Relaxed structures: PbSiGe2

In PbSiGe2, one Pb atom in 7 was replaced by Sn or Bi. All runs used one cell of 28 atoms, in which the atoms and the lattice relaxed.

Sn substituting for Pb in PbSiGe2 (R3m), 1 in 7, relaxed in PBEsol (VASP):
{"group": "R3", "cell": {"a": 11.01, "c": 20.657}, "sites": [["Ge", "3a", 0, 0, 0.1299], ["Ge", "3a", 0, 0, 0.6155], ["Ge", "9b", 0.0471, 0.2379, 0.7998], ["Ge", "9b", 0.0482, 0.2378, 0.2816], ["Ge", "9b", 0.1426, 0.7141, 0.1337], ["Ge", "9b", 0.146, 0.7126, 0.6162], ["Pb", "9b", 0.0485, 0.2393, 0.6678], ["Pb", "9b", 0.1428, 0.7148, 0.0018], ["Si", "3a", 0, 0, 0.5005], ["Si", "9b", 0.0474, 0.2372, 0.1663], ["Si", "9b", 0.1431, 0.7137, 0.5007], ["Sn", "3a", 0, 0, 0.0004]]}

Bi substituting for Pb in PbSiGe2 (R3m), 1 in 7, relaxed in PBEsol (VASP) (doubtful):
{"group": "R3", "cell": {"a": 11.037, "c": 20.864}, "sites": [["Bi", "3a", 0, 0, 0.0011], ["Ge", "3a", 0, 0, 0.3849], ["Ge", "3a", 0, 0, 0.8655], ["Ge", "9b", 0.0468, 0.8093, 0.5329], ["Ge", "9b", 0.0491, 0.805, 0.0523], ["Ge", "9b", 0.1426, 0.4285, 0.8667], ["Ge", "9b", 0.1461, 0.4287, 0.3856], ["Pb", "9b", 0.0509, 0.8132, 0.6645], ["Pb", "9b", 0.141, 0.4298, 0.9982], ["Si", "3a", 0, 0, 0.4991], ["Si", "9b", 0.0473, 0.8102, 0.1667], ["Si", "9b", 0.1422, 0.4272, 0.4997]]}
